Relaxed structures: Si7C

Biaxial strain was applied to Si7C in the (001) plane. Positive strain is tensile. The atoms and the rest of the lattice relaxed, so that the only stress is the imposed one.

Si7C (Amm2), -1.2% biaxial strain in the (001) plane, relaxed in r2SCAN (VASP):
{"group": "Amm2", "cell": {"a": 3.6, "b": 7.267, "c": 10.486}, "sites": [["C", "2a", 0, 0, 0.7481], ["Si", "2a", 0, 0, 0.2461], ["Si", "2b", 0.5, 0, 0.3754], ["Si", "2b", 0.5, 0, 0.8539], ["Si", "4d", 0, 0.2219, 0.6375], ["Si", "4e", 0.5, 0.2494, 0.0007]]}

Si7C (Amm2), -1.2% biaxial strain in the (001) plane, relaxed in PBE (VASP):
{"group": "Amm2", "cell": {"a": 3.619, "b": 7.305, "c": 10.534}, "sites": [["C", "2a", 0, 0, 0.7482], ["Si", "2a", 0, 0, 0.2458], ["Si", "2b", 0.5, 0, 0.3755], ["Si", "2b", 0.5, 0, 0.8534], ["Si", "4d", 0, 0.2215, 0.6377], ["Si", "4e", 0.5, 0.2492, 0.0008]]}

Si7C (Amm2), -2.4% biaxial strain in the (001) plane, relaxed in r2SCAN (VASP):
{"group": "Amm2", "cell": {"a": 3.556, "b": 7.178, "c": 10.572}, "sites": [["C", "2a", 0, 0, 0.748], ["Si", "2a", 0, 0, 0.2465], ["Si", "2b", 0.5, 0, 0.3763], ["Si", "2b", 0.5, 0, 0.8528], ["Si", "4d", 0, 0.2223, 0.6376], ["Si", "4e", 0.5, 0.248, 0.0006]]}

Si7C (Amm2), -2.4% biaxial strain in the (001) plane, relaxed in PBE (VASP):
{"group": "Amm2", "cell": {"a": 3.575, "b": 7.216, "c": 10.628}, "sites": [["C", "2a", 0, 0, 0.748], ["Si", "2a", 0, 0, 0.2463], ["Si", "2b", 0.5, 0, 0.3765], ["Si", "2b", 0.5, 0, 0.8523], ["Si", "4d", 0, 0.2219, 0.6377], ["Si", "4e", 0.5, 0.2476, 0.0007]]}

Si7C (Amm2), -3.6% biaxial strain in the (001) plane, relaxed in r2SCAN (VASP):
{"group": "Amm2", "cell": {"a": 3.513, "b": 7.09, "c": 10.663}, "sites": [["C", "2a", 0, 0, 0.7477], ["Si", "2a", 0, 0, 0.2471], ["Si", "2b", 0.5, 0, 0.3775], ["Si", "2b", 0.5, 0, 0.8517], ["Si", "4d", 0, 0.2227, 0.6375], ["Si", "4e", 0.5, 0.2462, 0.0005]]}

Si7C (Amm2), -3.6% biaxial strain in the (001) plane, relaxed in PBE (VASP):
{"group": "Amm2", "cell": {"a": 3.531, "b": 7.128, "c": 10.725}, "sites": [["C", "2a", 0, 0, 0.7477], ["Si", "2a", 0, 0, 0.2469], ["Si", "2b", 0.5, 0, 0.3779], ["Si", "2b", 0.5, 0, 0.8511], ["Si", "4d", 0, 0.2223, 0.6377], ["Si", "4e", 0.5, 0.2455, 0.0005]]}

Si7C (Amm2), -3.6% biaxial strain in the (001) plane, other dimensions held, relaxed in r2SCAN (VASP):
{"group": "Amm2", "cell": {"a": 3.513, "b": 7.09, "c": 10.4}, "sites": [["C", "2a", 0, 0, 0.749], ["Si", "2a", 0, 0, 0.2456], ["Si", "2b", 0.5, 0, 0.3765], ["Si", "2b", 0.5, 0, 0.8521], ["Si", "4d", 0, 0.2215, 0.6378], ["Si", "4e", 0.5, 0.2465, 0.0006]]}

Si7C (Amm2), -3.6% biaxial strain in the (001) plane, other dimensions held, relaxed in PBE (VASP):
{"group": "Amm2", "cell": {"a": 3.531, "b": 7.128, "c": 10.441}, "sites": [["C", "2a", 0, 0, 0.7491], ["Si", "2a", 0, 0, 0.2453], ["Si", "2b", 0.5, 0, 0.3768], ["Si", "2b", 0.5, 0, 0.8516], ["Si", "4d", 0, 0.221, 0.638], ["Si", "4e", 0.5, 0.2458, 0.0006]]}
